Computed properties of Lu2GaYO6 (P-6m2)

This crystal was modelled from Lu2GaAlO6 (P-6m2; itself made from InGaO3 by substitution) by replacing Al by Y.

The geometry is from LDA (VASP, 520 eV cutoff) under symmetry constraints. Values from the machine-learned potential MACE-MPA-0+D3(BJ) follow a separate relaxation.

Computing times, on virtual CPUs of a shared server
Method | k-points | One run
LDA (VASP) | 9×9×2 | 2.3 min on 1 CPU
MACE-MPA-0+D3(BJ) | n/a | under 1 s on 1 CPU
One run is the wall time to compute the 10-atom cell from scratch, at fixed geometry with those k-points, plus any analysis of its bands, orbitals and charges, which differs between methods.

A machine-learned potential finds that this structure, once disturbed, distorts and gains at least 17 meV per atom.

The crystal is hexagonal (P-6m2). Its primitive cell in extended XYZ format, in Å:
10
Lattice="3.5581 0 0 -1.779 3.0814 0 0 0 11.8369" pbc="T T T"
O 0 2.054 2.219
O 1.779 1.027 7.757
O 1.779 1.027 4.08
O 0 2.054 9.618
O 0 0 0
O 0 0 5.918
Y 0 2.054 0
Ga 1.779 1.027 5.918
Lu 0 0 3.194
Lu 0 0 8.643

Y has 5 O at 2.05 to 2.22 Å; Lu has 6 O at 2.24 to 2.27 Å; Ga has 5 O at 1.84 to 2.05 Å.

Property | Method and value
Band gap (eV) | LDA gives 2.97
Formation energy (eV/atom) | LDA gives −3.425, MACE-MPA-0+D3(BJ) gives −3.336
Volume per atom (Å³) | LDA gives 12.98, MACE-MPA-0+D3(BJ) gives 13.38
Bulk modulus (GPa) | MACE-MPA-0+D3(BJ) gives 153
Harmonic-mean electron mass (m_e) | LDA gives 0.417
Harmonic-mean hole mass (m_e) | LDA gives 2.02

In LDA the gap is indirect; the valence edge is mainly O p.

At 0 K, MACE-MPA-0+D3(BJ) finds it unstable, with imaginary vibration at the zone centre (down to 90i cm⁻¹).